Relaxed structures: Pd3Nb2Se8

Hydrostatic pressure was applied to Pd3Nb2Se8. The atoms and the lattice relaxed at each pressure.

Pd3Nb2Se8 (Pbam), at 1.5 GPa, relaxed in PBEsol (Quantum ESPRESSO):
{"group": "Pbam", "cell": {"a": 10.391, "b": 14.887, "c": 3.522}, "sites": [["Nb", "4h", 0.2183, 0.1137, 0.5], ["Pd", "2a", 0, 0, 0], ["Pd", "4g", 0.1141, 0.7152, 0], ["Se", "4g", 0.0471, 0.1583, 0], ["Se", "4g", 0.2355, 0.9856, 0], ["Se", "4h", 0.035, 0.6137, 0.5], ["Se", "4h", 0.2478, 0.7836, 0.5]]}

Pd3Nb2Se8 (Pbam), at 3 GPa, relaxed in PBEsol (Quantum ESPRESSO):
{"group": "Pbam", "cell": {"a": 10.214, "b": 14.783, "c": 3.499}, "sites": [["Nb", "4h", 0.2239, 0.1115, 0.5], ["Pd", "2a", 0, 0, 0], ["Pd", "4g", 0.1067, 0.7133, 0], ["Se", "4g", 0.0515, 0.158, 0], ["Se", "4g", 0.2393, 0.982, 0], ["Se", "4h", 0.0251, 0.6111, 0.5], ["Se", "4h", 0.2426, 0.7827, 0.5]]}

Pd3Nb2Se8 (Pbam), at 6 GPa, relaxed in PBEsol (Quantum ESPRESSO):
{"group": "Pbam", "cell": {"a": 10.014, "b": 14.612, "c": 3.457}, "sites": [["Nb", "4h", 0.2288, 0.1092, 0.5], ["Pd", "2a", 0, 0, 0], ["Pd", "4g", 0.1001, 0.7115, 0], ["Se", "4g", 0.0551, 0.1582, 0], ["Se", "4g", 0.2431, 0.9777, 0], ["Se", "4h", 0.0154, 0.6083, 0.5], ["Se", "4h", 0.2387, 0.7827, 0.5]]}
